Trigonal KNbS3 from first principles

KNbS3 was derived from LiNbO3 (R3c) by replacing Li by K, then replacing O by S.

Quantum ESPRESSO relaxed the cell in PBE, with PseudoDojo 0.4.1 norm-conserving PBE pseudopotentials, cutoffs of 80 Ry for the orbitals and 320 Ry for the density, and Gaussian smearing of 0.02 eV. That geometry also served for the hybrid HSE06@PBE (GPAW) and mBJ (VASP). A copy was also relaxed with the machine-learned potential MACE-MPA-0+D3(BJ).

Computing times, on virtual CPUs of a shared server
Method | k-points | One run
PBE (Quantum ESPRESSO) | 6×6×6 | 1.8 min on 2 CPUs
mBJ (VASP) | 6×6×6 | not given
HSE06@PBE (GPAW) | 3×3×3 | not given
MACE-MPA-0+D3(BJ) | n/a | under 1 s on 1 CPU
One run is the wall time to compute the 5-atom cell from scratch, at fixed geometry with those k-points, plus any analysis of its bands, orbitals and charges, which differs between methods.

A machine-learned potential finds that this structure, once disturbed, distorts and gains at least 19 meV per atom. The HSE06@PBE k-mesh misses a band edge, which was reached by a step of 0.54 eV along the PBE bands. The formation energy's elemental references include the S8 molecule. In PBE, the conduction edge lies off the points of symmetry and was only roughly located, which at times puts the electron mass 10% or more off.

Band gap (eV): PBE gives 0.50, HSE06@PBE gives 1.53, mBJ gives 0.81
Formation energy (eV/atom): PBE gives −0.992, MACE-MPA-0+D3(BJ) gives −1.057
Volume per atom (Å³): PBE gives 24.20, MACE-MPA-0+D3(BJ) gives 23.20
Harmonic-mean electron mass (m_e): PBE gives 0.428, mBJ gives 0.484
Harmonic-mean hole mass (m_e): PBE gives 0.68, mBJ gives 0.78

In PBE the gap is indirect; the valence edge is mainly S p; the conduction edge is mainly Nb d.

At 0 K, MACE-MPA-0+D3(BJ) finds it unstable against strain.

The crystal is trigonal (R3m). Its primitive cell in fractional coordinates:
a, b, c = 4.947, 4.947, 4.947 Å; α, β, γ = 88.94°, 88.94°, 88.94°
K 0.5153 0.5153 0.5153
S 0.027 0.5155 0.027
S 0.5155 0.027 0.027
S 0.027 0.027 0.5155
Nb 0.9715 0.9715 0.9715

Nb has 6 S at 2.28 to 2.73 Å.